Relaxed structures: Mg5In6Ga

Films of Mg5In6Ga with (001) faces were cut to different thicknesses. Each has the bulk's composition, and bare surfaces. Indices refer to the conventional cell of the ordered crystal (Immm). On the tetragonal axes of the simpler crystal in which Mg and Ga aren't told apart, (001) is of the type {110}. The in-plane lattice was held at the bulk's, and all atoms relaxed.

Mg5In6Ga (Immm), relaxed in PBEsol:
{"group": "Immm", "cell": {"a": 4.501, "b": 8.82, "c": 13.501}, "sites": [["Ga", "2d", 0, 0.5, 0], ["In", "4h", 0, 0.2588, 0.5], ["In", "8l", 0, 0.2478, 0.1669], ["Mg", "2a", 0, 0, 0], ["Mg", "4i", 0, 0, 0.3455], ["Mg", "4j", 0, 0.5, 0.328]]}

The (001) surface of Mg5In6Ga (Immm), 6.7 Å film, relaxed in r2SCAN:
12
Lattice="4.5102 0 0 0 8.8918 0 0 0 17.6395" pbc="T T F"
In 2.255 2.181 6.479
Mg 0 4.446 6.542
In 2.255 6.711 6.479
Mg 0 0 6.75
Ga 2.255 0 8.82
In 0 2.281 8.82
Mg 2.255 4.446 8.82
In 0 6.611 8.82
Mg 0 0 10.89
Mg 0 4.446 11.098
In 2.255 2.181 11.16
In 2.255 6.711 11.16

The (001) surface of Mg5In6Ga (Immm), 6.7 Å film, relaxed in PBEsol:
12
Lattice="4.5015 0 0 0 8.8191 0 0 0 17.6395" pbc="T T F"
In 2.251 2.156 6.499
Mg 0 4.41 6.513
In 2.251 6.663 6.499
Mg 0 0 6.705
Ga 2.251 0 8.82
In 0 2.233 8.82
Mg 2.251 4.41 8.82
In 0 6.586 8.82
Mg 0 0 10.934
In 2.251 2.156 11.14
Mg 0 4.41 11.126
In 2.251 6.663 11.14

The (001) surface of Mg5In6Ga (Immm), 13.5 Å film, relaxed in r2SCAN:
24
Lattice="4.5102 0 0 0 8.8918 0 0 0 24.3864" pbc="T T F"
In 2.255 2.209 6.411
In 2.255 6.683 6.411
Mg 0 4.446 6.501
Mg 0 0 6.705
Ga 2.255 0 8.778
In 0 2.306 8.761
Mg 2.255 4.446 8.786
In 0 6.586 8.761
Mg 0 0 10.838
In 2.255 2.267 11.084
Mg 0 4.446 11.126
In 2.255 6.624 11.084
Mg 2.255 0 13.261
In 0 2.179 13.302
In 0 6.713 13.302
Mg 2.255 4.446 13.548
Mg 0 0 15.6
In 2.255 2.14 15.625
Ga 0 4.446 15.608
In 2.255 6.752 15.625
Mg 2.255 4.446 17.681
Mg 2.255 0 17.885
In 0 2.237 17.976
In 0 6.655 17.976

The (001) surface of Mg5In6Ga (Immm), 13.5 Å film, relaxed in PBEsol:
24
Lattice="4.5015 0 0 0 8.8191 0 0 0 24.3864" pbc="T T F"
In 2.251 2.182 6.443
In 2.251 6.637 6.443
Mg 0 4.41 6.47
Mg 0 0 6.652
Ga 2.251 0 8.802
In 0 2.269 8.768
Mg 2.251 4.41 8.777
In 0 6.55 8.768
Mg 0 0 10.88
In 2.251 2.236 11.076
Mg 0 4.41 11.114
In 2.251 6.583 11.076
Mg 2.251 0 13.273
In 0 2.173 13.31
In 0 6.646 13.31
Mg 2.251 4.41 13.507
Mg 0 0 15.61
In 2.251 2.14 15.618
Ga 0 4.41 15.585
In 2.251 6.679 15.618
Mg 2.251 4.41 17.735
Mg 2.251 0 17.916
In 0 2.227 17.943
In 0 6.592 17.943

The (001) surface of Mg5In6Ga (Immm), 20.2 Å film, relaxed in r2SCAN:
36
Lattice="4.5102 0 0 0 8.8918 0 0 0 31.1334" pbc="T T F"
In 2.255 2.23 6.482
Mg 0 4.446 6.535
In 2.255 6.662 6.482
Mg 0 0 6.752
Ga 2.255 0 8.756
In 0 2.296 8.81
Mg 2.255 4.446 8.825
In 0 6.595 8.81
Mg 0 0 10.855
In 2.255 2.257 11.108
In 2.255 6.635 11.108
Mg 0 4.446 11.167
Mg 2.255 0 13.242
In 0 2.183 13.311
In 0 6.709 13.311
Mg 2.255 4.446 13.53
Mg 0 0 15.567
In 2.255 2.115 15.567
Ga 0 4.446 15.567
In 2.255 6.776 15.567
Mg 2.255 4.446 17.603
In 0 2.183 17.823
In 0 6.709 17.823
Mg 2.255 0 17.891
In 2.255 2.257 20.025
Mg 0 4.446 19.966
In 2.255 6.635 20.025
Mg 0 0 20.278
In 0 2.296 22.323
Mg 2.255 4.446 22.309
In 0 6.595 22.323
Ga 2.255 0 22.378
Mg 0 0 24.381
Mg 0 4.446 24.598
In 2.255 2.23 24.652
In 2.255 6.662 24.652

The (001) surface of Mg5In6Ga (Immm), 20.2 Å film, relaxed in PBEsol:
36
Lattice="4.5015 0 0 0 8.8191 0 0 0 31.1334" pbc="T T F"
In 2.251 2.202 6.504
Mg 0 4.41 6.508
In 2.251 6.617 6.504
Mg 0 0 6.703
Ga 2.251 0 8.782
In 0 2.261 8.815
Mg 2.251 4.41 8.816
In 0 6.558 8.815
Mg 0 0 10.896
In 2.251 2.229 11.097
In 2.251 6.59 11.097
Mg 0 4.41 11.153
Mg 2.251 0 13.257
In 0 2.175 13.319
In 0 6.644 13.319
Mg 2.251 4.41 13.498
Mg 0 0 15.567
In 2.251 2.118 15.567
Ga 0 4.41 15.567
In 2.251 6.701 15.567
Mg 2.251 4.41 17.636
In 0 2.175 17.814
In 0 6.644 17.814
Mg 2.251 0 17.876
In 2.251 2.229 20.036
Mg 0 4.41 19.981
In 2.251 6.59 20.036
Mg 0 0 20.237
In 0 2.261 22.318
Mg 2.251 4.41 22.317
In 0 6.558 22.318
Ga 2.251 0 22.352
Mg 0 0 24.43
In 2.251 2.202 24.629
Mg 0 4.41 24.625
In 2.251 6.617 24.629
